Relaxed structures: ZrAl3

The amount of Zn in ZrAl3 was varied, by putting it in place of one Al atom (site 2 of 3) in cells of 40, 16 and 8 atoms. In each cell the atoms and the lattice relaxed.

Zn substituting for Al (site 2 of 3) in ZrAl3 (I4/mmm), 3.33% Zn, relaxed in r2SCAN (VASP):
{"group": "I-4", "cell": {"a": 8.939, "c": 17.2}, "sites": [["Al", "2d", 0, 0.5, 0.75], ["Al", "4e", 0, 0, 0.1261], ["Al", "4f", 0, 0.5, 0.0004], ["Al", "8g", 0.0991, 0.3016, 0.3718], ["Al", "8g", 0.0993, 0.8003, 0.7502], ["Al", "8g", 0.0996, 0.7996, 0.0003], ["Al", "8g", 0.0996, 0.798, 0.2501], ["Al", "8g", 0.0999, 0.3001, 0.6259], ["Al", "8g", 0.1002, 0.8001, 0.5], ["Zn", "2c", 0, 0.5, 0.25], ["Zr", "4e", 0, 0, 0.3814], ["Zr", "8g", 0.1005, 0.3001, 0.8815], ["Zr", "8g", 0.1008, 0.2985, 0.118]]}

Zn substituting for Al (site 2 of 3) in ZrAl3 (I4/mmm), 3.33% Zn, relaxed in PBEsol (GPAW):
{"group": "I-4", "cell": {"a": 8.912, "c": 17.16}, "sites": [["Al", "2d", 0, 0.5, 0.75], ["Al", "4e", 0, 0, 0.1258], ["Al", "4f", 0, 0.5, 0.0004], ["Al", "8g", 0.099, 0.3017, 0.372], ["Al", "8g", 0.0991, 0.8004, 0.7502], ["Al", "8g", 0.0995, 0.7972, 0.2501], ["Al", "8g", 0.0996, 0.7996, 0.0003], ["Al", "8g", 0.0999, 0.3001, 0.6257], ["Al", "8g", 0.1002, 0.8002, 0.5], ["Zn", "2c", 0, 0.5, 0.25], ["Zr", "4e", 0, 0, 0.3814], ["Zr", "8g", 0.1005, 0.3001, 0.8815], ["Zr", "8g", 0.1007, 0.2985, 0.118]]}

Zn substituting for Al (site 2 of 3) in ZrAl3 (I4/mmm), 3.33% Zn, relaxed in LDA (SIESTA):
{"group": "I-4", "cell": {"a": 8.838, "c": 17.039}, "sites": [["Al", "2d", 0, 0.5, 0.75], ["Al", "4e", 0, 0, 0.1261], ["Al", "4f", 0, 0.5, 0.0004], ["Al", "8g", 0.0987, 0.8006, 0.7502], ["Al", "8g", 0.0988, 0.3019, 0.3715], ["Al", "8g", 0.0992, 0.7961, 0.2501], ["Al", "8g", 0.0996, 0.7996, 0.0002], ["Al", "8g", 0.1, 0.3001, 0.6259], ["Al", "8g", 0.1003, 0.8002, 0.5001], ["Zn", "2c", 0, 0.5, 0.25], ["Zr", "4e", 0, 0, 0.3816], ["Zr", "8g", 0.1007, 0.2987, 0.1179], ["Zr", "8g", 0.1007, 0.3001, 0.8817]]}

Zn substituting for Al (site 2 of 3) in ZrAl3 (I4/mmm), 8.33% Zn, relaxed in r2SCAN (VASP):
{"group": "C222", "cell": {"a": 5.655, "b": 17.162, "c": 5.655}, "sites": [["Al", "2a", 0, 0, 0], ["Al", "2b", 0, 0.5, 0], ["Al", "2d", 0, 0, 0.5], ["Al", "4g", 0, 0.2503, 0], ["Al", "4h", 0, 0.2502, 0.5], ["Al", "8l", 0.2475, 0.3785, 0.2524], ["Zn", "2c", 0, 0.5, 0.5], ["Zr", "8l", 0.2475, 0.1324, 0.7524]]}

Zn substituting for Al (site 2 of 3) in ZrAl3 (I4/mmm), 8.33% Zn, relaxed in PBEsol (GPAW):
{"group": "C222", "cell": {"a": 5.635, "b": 17.124, "c": 5.635}, "sites": [["Al", "2b", 0, 0.5, 0], ["Al", "2c", 0, 0.5, 0.5], ["Al", "2d", 0, 0, 0.5], ["Al", "4g", 0, 0.2497, 0], ["Al", "4h", 0, 0.2497, 0.5], ["Al", "8l", 0.2472, 0.1217, 0.2473], ["Zn", "2a", 0, 0, 0], ["Zr", "8l", 0.2474, 0.3677, 0.7475]]}

Zn substituting for Al (site 2 of 3) in ZrAl3 (I4/mmm), 8.33% Zn, relaxed in LDA (SIESTA):
{"group": "C222", "cell": {"a": 5.587, "b": 16.988, "c": 5.587}, "sites": [["Al", "2a", 0, 0, 0], ["Al", "2b", 0, 0.5, 0], ["Al", "2d", 0, 0, 0.5], ["Al", "4g", 0, 0.2502, 0], ["Al", "4h", 0, 0.2503, 0.5], ["Al", "8l", 0.2468, 0.379, 0.2531], ["Zn", "2c", 0, 0.5, 0.5], ["Zr", "8l", 0.2474, 0.1324, 0.7524]]}

Zn substituting for Al (site 2 of 3) in ZrAl3 (I4/mmm), 16.7% Zn, relaxed in r2SCAN (VASP):
8
Lattice="0 -4.0065 0 -4.0065 0 0 2.0033 -2.0033 -8.5207" pbc="T T T"
Zr -2.003 -2.003 -6.533
Al 0 -4.007 -6.277
Al -2.003 -4.007 -4.26
Zn 0 -2.003 -4.26
Al -2.003 -2.003 -2.243
Zr 0 -4.007 -1.988
Al 0 -2.003 0.001
Al -2.003 0 -0.001

Zn substituting for Al (site 2 of 3) in ZrAl3 (I4/mmm), 16.7% Zn, relaxed in PBEsol (GPAW):
8
Lattice="0 -3.9893 0 -3.9893 0 0 1.9947 -1.9947 -8.5025" pbc="T T T"
Zr -1.995 -1.995 -6.516
Al 0 -3.989 -6.267
Al -1.995 -3.989 -4.251
Zn 0 -1.995 -4.251
Al -1.995 -1.995 -2.235
Zr 0 -3.989 -1.986
Al 0 -1.995 0
Al -1.995 0 0

Zn substituting for Al (site 2 of 3) in ZrAl3 (I4/mmm), 16.7% Zn, relaxed in LDA (SIESTA):
8
Lattice="0 -3.9517 0 -3.9517 0 0 1.9758 -1.9758 -8.4179" pbc="T T T"
Al 0 -1.976 -8.417
Zr -1.976 -1.976 -6.45
Al 0 -3.952 -6.184
Al -1.976 -3.952 -4.209
Zn 0 -1.976 -4.209
Al -1.976 -1.976 -2.234
Zr 0 -3.952 -1.968
Al 0 -1.976 -0.001
